Computed properties of Ga5AlN2As4 (P3m1)

The starting structure is that of GaAs (F-43m), with 1/6 of the Ga replaced by Al and 1/3 of the As replaced by N in one ordered arrangement.

r2SCAN: meta-GGA DFT (VASP), gave the structure
PBEsol: plane-wave DFT (VASP), relaxed for itself
PET-MAD-S 1.6: machine-learned potential, relaxed for itself
SCAN0: hybrid DFT (VASP), at the r2SCAN geometry

Computing times, on virtual CPUs of a shared AMD EPYC server
Method | k-points | One run
r2SCAN (VASP) | 10×10×2 | 4.7 min on 4 CPUs
PBEsol (VASP) | 10×10×2 | 5.9 min on 1 CPU
TASK (VASP) | 10×10×2 | 15 min on 6 CPUs
rSCAN (VASP) | 10×10×2 | 9.4 min on 6 CPUs
SCAN0 (VASP) | 6×6×1 | 12 min on 16 CPUs
HSE06 (VASP) | 10×10×2 | 54 min on 16 CPUs
PET-MAD-S 1.6 | n/a | under 1 s on 1 CPU
One run is the wall time to compute the 12-atom cell from scratch, at fixed geometry with those k-points, plus any analysis of its bands, orbitals and charges, which differs between methods. HSE06 (VASP) takes its exact exchange from every second k-point along each axis.

SCAN0 is a global hybrid on the meta-GGA SCAN. SCAN0 typically makes a semiconductor's gap 0.7 eV too wide. A review of the runs doubts the band gap from SCAN0 (VASP), as the k-mesh, or the interpolation on it, may be too coarse. A review of the runs doubts the band gap from SCAN0 (VASP), as the run may have ended in a false, metastable or unconverged electronic or spin state.

The crystal is trigonal (P3m1). Its primitive cell in extended XYZ format, in Å:
12
Lattice="3.7593 0 0 -1.8797 3.2557 0 0 0 18.4619" pbc="T T T"
N 0 0 1.962
N 1.88 1.085 17.975
Al 1.88 1.085 5.849
Ga 0 0 0.036
Ga 0 2.17 2.47
Ga 0 0 9.251
Ga 0 2.17 12.635
Ga 1.88 1.085 16.034
As 0 2.17 4.915
As 1.88 1.085 8.3
As 0 0 11.681
As 0 2.17 15.049

Al has 4 As at 2.36 to 2.45 Å.

Property | Method and value
Band gap (eV) | r2SCAN gives 0.00, PBEsol gives 0.00, SCAN0 gives 0.47
Formation energy (eV/atom) | r2SCAN gives −0.250, PBEsol gives −0.147, PET-MAD-S 1.6 gives −0.245
Volume per atom (Å³) | r2SCAN gives 18.83, PBEsol gives 18.77, PET-MAD-S 1.6 gives 18.72
Bulk modulus (GPa) | PET-MAD-S 1.6 gives 85

It has no band gap in r2SCAN. It has none in HSE06 either.

At 0 K, PET-MAD-S 1.6 finds no imaginary vibration in a supercell of 48 atoms.